Relaxed structures: BeZn3Te4

In BeZn3Te4, one Te atom in 16 was replaced by P or I. All runs used one cell of 32 atoms, in which the atoms and the lattice relaxed.

P substituting for Te in BeZn3Te4 (I-42m), 1 in 16, relaxed in r2SCAN:
32
Lattice="-5.9389 -5.9389 0 -5.9334 5.9334 -0.0092 -0.0117 -5.9272 -11.9472" pbc="T T T"
Zn -5.963 -5.914 -11.895
Be -8.896 -2.981 -11.917
Be -2.984 -2.955 -11.946
Zn -5.937 -0.002 -11.944
Te -7.558 -7.473 -10.48
Te -10.3 -4.411 -10.487
Te -4.405 -4.32 -10.48
Te -7.467 -1.577 -10.487
Zn -5.971 -8.92 -8.967
Zn -2.958 -5.907 -8.967
Zn -9.101 -6.092 -8.773
Zn -5.786 -2.777 -8.773
Te -7.341 -4.537 -7.456
Te -4.533 -7.345 -7.411
Te -1.423 -4.516 -7.377
P -4.561 -1.378 -7.38
Zn -3.151 -2.788 -6.167
Be -5.802 -0.137 -6.134
Be -5.96 -5.918 -5.982
Zn -8.883 -2.995 -5.996
Te -4.516 -4.498 -4.589
Te -7.303 -1.414 -4.589
Te -1.441 -1.423 -4.589
Te -4.525 1.364 -4.589
Zn -8.888 0.004 -3.05
Zn -5.943 2.949 -3.05
Zn -5.926 -2.975 -2.992
Zn -2.964 -0.013 -2.992
Te -10.31 -1.568 -1.48
Te -7.497 -4.38 -1.427
Te -4.376 -1.563 -1.391
Te -7.493 1.554 -1.445

P substituting for Te in BeZn3Te4 (I-42m), 1 in 16, relaxed in PBEsol:
32
Lattice="-5.8901 -5.8901 0 -5.8822 5.8822 -0.009 -0.0127 -5.8774 -11.8504" pbc="T T T"
Be -2.96 -2.93 -11.85
Zn -5.914 -5.866 -11.797
Be -8.822 -2.958 -11.82
Zn -5.887 -0.003 -11.847
Te -7.501 -7.412 -10.397
Te -10.208 -4.376 -10.403
Te -4.368 -4.279 -10.397
Te -7.404 -1.572 -10.403
Zn -5.922 -8.846 -8.896
Zn -2.934 -5.858 -8.896
Zn -9.023 -6.041 -8.701
Zn -5.739 -2.757 -8.701
Te -7.276 -4.504 -7.401
Te -4.499 -7.281 -7.349
Te -1.41 -4.48 -7.309
P -4.528 -1.362 -7.315
Zn -3.122 -2.768 -6.116
Be -5.763 -0.127 -6.077
Be -5.91 -5.87 -5.933
Zn -8.807 -2.973 -5.949
Te -4.479 -4.462 -4.558
Te -7.238 -1.4 -4.556
Te -1.428 -1.411 -4.558
Te -4.49 1.348 -4.556
Zn -5.875 -2.951 -2.967
Zn -8.813 0.002 -3.026
Zn -2.939 -0.015 -2.967
Zn -5.892 2.923 -3.026
Te -10.22 -1.56 -1.466
Te -7.438 -4.343 -1.413
Te -4.337 -1.554 -1.375
Te -7.432 1.542 -1.431

P substituting for Te in BeZn3Te4 (I-42m), 1 in 16, relaxed in HSE06:
32
Lattice="-5.9688 -5.9688 0 -5.9605 5.9605 -0.0019 -0.0058 -5.963 -11.9368" pbc="T T T"
Zn -5.984 -5.953 -11.88
Be -8.931 -3.007 -11.898
Be -2.99 -2.979 -11.931
Zn -5.957 -0.012 -11.926
Te -7.6 -7.524 -10.476
Te -10.337 -4.429 -10.479
Te -4.414 -4.337 -10.476
Te -7.508 -1.601 -10.479
Zn -5.993 -8.969 -8.959
Zn -2.969 -5.944 -8.959
Zn -9.137 -6.126 -8.76
Zn -5.812 -2.801 -8.76
Te -4.563 -7.374 -7.398
Te -7.365 -4.572 -7.436
Te -1.417 -4.552 -7.366
P -4.589 -1.38 -7.359
Zn -3.156 -2.813 -6.16
Be -5.831 -0.138 -6.126
Be -5.983 -5.955 -5.975
Zn -8.924 -3.014 -5.985
Te -4.548 -4.534 -4.591
Te -7.327 -1.414 -4.588
Te -1.435 -1.421 -4.591
Te -4.555 1.359 -4.588
Zn -5.953 -2.994 -2.988
Zn -8.926 -0.001 -3.042
Zn -2.975 -0.016 -2.988
Zn -5.967 2.957 -3.042
Te -10.35 -1.588 -1.465
Te -7.544 -4.393 -1.416
Te -4.387 -1.581 -1.38
Te -7.538 1.569 -1.429

I substituting for Te in BeZn3Te4 (I-42m), 1 in 16, relaxed in r2SCAN:
32
Lattice="-6.0124 -6.0124 0 -6.0838 6.0838 0.0068 0.0425 -6.0549 -11.9738" pbc="T T T"
Te -7.571 -7.621 -10.539
Te -4.404 -4.454 -10.539
Te -10.492 -4.383 -10.548
Te -7.642 -1.533 -10.548
Zn -8.896 -5.877 -9.116
Zn -6.148 -3.128 -9.116
Zn -5.969 -9.031 -8.976
Zn -2.994 -6.056 -8.976
Te -4.573 -7.451 -7.4
Te -7.456 -4.569 -7.357
Te -1.372 -4.64 -7.44
I -4.636 -1.377 -7.412
Be -5.996 -6.029 -5.969
Zn -9.075 -2.95 -5.963
Zn -2.892 -3.121 -5.918
Be -6.133 0.12 -5.902
Te -4.595 -4.598 -4.536
Te -7.476 -1.384 -4.528
Te -1.414 -1.417 -4.536
Te -4.629 1.464 -4.528
Zn -6.025 -2.989 -2.989
Zn -3.023 0.013 -2.989
Zn -9.075 0.059 -2.976
Zn -6.071 3.062 -2.976
Te -7.619 -4.405 -1.424
Te -4.44 -1.572 -1.427
Te -10.49 -1.534 -1.411
Te -7.652 1.64 -1.408
Zn -6.013 -6.012 -0.034
Be -9.054 -2.971 -0.007
Be -3.008 -3.004 -0.016
Zn -6.04 0.028 -0.027

I substituting for Te in BeZn3Te4 (I-42m), 1 in 16, relaxed in PBEsol:
32
Lattice="-5.9596 -5.9596 0 -6.0308 6.0308 0.0054 0.0411 -6.0006 -11.8786" pbc="T T T"
Te -7.51 -7.556 -10.458
Te -4.363 -4.409 -10.458
Te -10.401 -4.341 -10.469
Te -7.578 -1.518 -10.469
Zn -8.828 -5.83 -9.034
Zn -6.089 -3.091 -9.034
Zn -5.918 -8.95 -8.907
Zn -2.969 -6.001 -8.907
Te -1.358 -4.602 -7.381
Te -4.536 -7.383 -7.337
Te -7.39 -4.529 -7.291
I -4.597 -1.362 -7.349
Be -5.945 -5.974 -5.923
Zn -2.873 -3.087 -5.882
Zn -8.995 -2.924 -5.914
Be -6.065 0.105 -5.87
Te -4.557 -4.557 -4.502
Te -7.407 -1.37 -4.496
Te -1.403 -1.402 -4.502
Te -4.589 1.447 -4.496
Zn -5.973 -2.961 -2.964
Zn -2.999 0.013 -2.964
Zn -8.993 0.061 -2.957
Zn -6.021 3.033 -2.957
Te -7.555 -4.364 -1.411
Te -4.401 -1.559 -1.408
Te -10.396 -1.523 -1.403
Te -7.587 1.627 -1.395
Zn -5.959 -5.96 -0.036
Be -2.98 -2.98 -0.013
Be -8.975 -2.944 -0.01
Zn -5.991 0.031 -0.021

I substituting for Te in BeZn3Te4 (I-42m), 1 in 16, relaxed in HSE06:
32
Lattice="-6.0333 -6.0333 0 -6.0972 6.0972 -0.0035 0.0285 -6.0619 -11.9847" pbc="T T T"
Te -7.616 -7.646 -10.559
Te -4.42 -4.45 -10.559
Te -10.521 -4.38 -10.573
Te -7.687 -1.546 -10.573
Zn -8.924 -5.881 -9.142
Zn -6.186 -3.143 -9.142
Zn -6.007 -9.052 -8.984
Zn -3.015 -6.06 -8.984
Te -4.603 -7.464 -7.405
Te -7.473 -4.594 -7.369
Te -1.385 -4.648 -7.436
I -4.671 -1.363 -7.427
Be -6.02 -6.047 -5.986
Zn -9.104 -2.963 -5.968
Zn -2.91 -3.123 -5.904
Be -6.17 0.137 -5.907
Te -4.621 -4.631 -4.548
Te -7.493 -1.377 -4.545
Te -1.403 -1.412 -4.548
Te -4.657 1.459 -4.545
Zn -6.049 -3.001 -3.003
Zn -3.032 0.016 -3.003
Zn -9.102 0.053 -2.981
Zn -6.086 3.069 -2.981
Te -7.653 -4.413 -1.426
Te -10.511 -1.556 -1.407
Te -4.44 -1.593 -1.436
Te -7.68 1.647 -1.413
Zn -6.037 -6.03 -0.024
Be -9.079 -2.988 -0.008
Be -3.016 -3.018 -0.019
Zn -6.055 0.021 -0.032
